Relaxed structures: HfNb2C3

Films of HfNb2C3 with (100) faces were cut to different thicknesses. Each has the bulk's composition, and bare surfaces. Indices refer to the conventional cell of the ordered crystal (C2/m). On the cubic axes of the simpler crystal in which Nb and Hf aren't told apart, (100) is of the type {110}. The in-plane lattice was held at the bulk's, and all atoms relaxed.

HfNb2C3 (C2/m), relaxed in PBE (VASP):
{"group": "C2/m", "cell": {"a": 10.646, "b": 3.202, "c": 9.076, "beta": 115.39}, "sites": [["C", "4i", 0.0044, 0.5, 0.2518], ["C", "4i", 0.1639, 0, 0.0842], ["C", "4i", 0.1661, 0, 0.5809], ["Hf", "4i", 0.1661, 0, 0.8314], ["Nb", "2b", 0, 0.5, 0], ["Nb", "2d", 0, 0.5, 0.5], ["Nb", "4i", 0.1684, 0, 0.3368]]}

The (100) surface of HfNb2C3 (C2/m), 4.8 Å film, relaxed in PBE (VASP):
12
Lattice="9.0761 0 0 0 3.2018 0 0 0 16.2386" pbc="T T F"
C 2.356 1.601 6.55
C 6.746 1.601 6.55
Hf 0.013 1.601 6.568
Nb 4.551 1.601 6.757
C 0.013 0 8.054
Nb 2.282 0 8.119
Nb 6.82 0 8.119
C 4.551 0 8.184
Nb 0.013 1.601 9.481
C 2.208 1.601 9.689
Hf 4.551 1.601 9.67
C 6.894 1.601 9.689

The (100) surface of HfNb2C3 (C2/m), 9.6 Å film, relaxed in PBE (VASP):
24
Lattice="9.0761 0 0 0 3.2018 0 0 0 21.0476" pbc="T T F"
Hf 0.002 1.601 6.601
C 2.352 1.601 6.576
C 6.763 1.601 6.598
Nb 4.574 1.601 6.715
Nb 2.296 0 8.025
C 0.015 0 8.056
C 4.561 0 8.087
Nb 6.82 0 8.094
Nb 0.006 1.601 9.726
C 2.258 1.601 9.689
Hf 4.569 1.601 9.761
C 6.854 1.601 9.756
Hf 2.278 0 11.287
Nb 6.841 0 11.322
C 9.069 0 11.292
C 4.589 0 11.359
Nb 0.027 1.601 12.953
C 2.286 1.601 12.96
Nb 4.552 1.601 13.023
C 6.833 1.601 12.992
Nb 2.273 0 14.333
C 0.084 0 14.449
Hf 6.845 0 14.447
C 4.496 0 14.472

The (100) surface of HfNb2C3 (C2/m), 14.4 Å film, relaxed in PBE (VASP):
36
Lattice="9.0761 0 0 0 3.2018 0 0 0 25.8567" pbc="T T F"
Hf 0.007 1.601 6.616
C 2.345 1.601 6.585
C 6.767 1.601 6.597
Nb 4.581 1.601 6.7
Nb 2.306 0 8.013
C 0.021 0 8.07
C 4.565 0 8.074
Nb 6.819 0 8.091
Nb 0.021 1.601 9.724
C 2.257 1.601 9.705
Hf 4.566 1.601 9.736
C 6.858 1.601 9.738
C 0.006 0 11.326
Hf 2.28 0 11.321
Nb 6.852 0 11.313
C 4.584 0 11.361
Nb 0.027 1.601 12.928
Nb 4.565 1.601 12.928
C 6.836 1.601 12.893
C 2.294 1.601 12.963
C 0.048 0 14.531
Nb 2.278 0 14.544
C 4.546 0 14.495
Hf 6.849 0 14.536
Nb 0.032 1.601 16.133
C 2.271 1.601 16.118
Hf 4.564 1.601 16.121
C 6.873 1.601 16.152
C 0.033 0 17.787
Nb 2.311 0 17.765
C 4.565 0 17.783
Nb 6.824 0 17.843
Hf 0.047 1.601 19.241
Nb 4.548 1.601 19.157
C 2.362 1.601 19.259
C 6.785 1.601 19.271
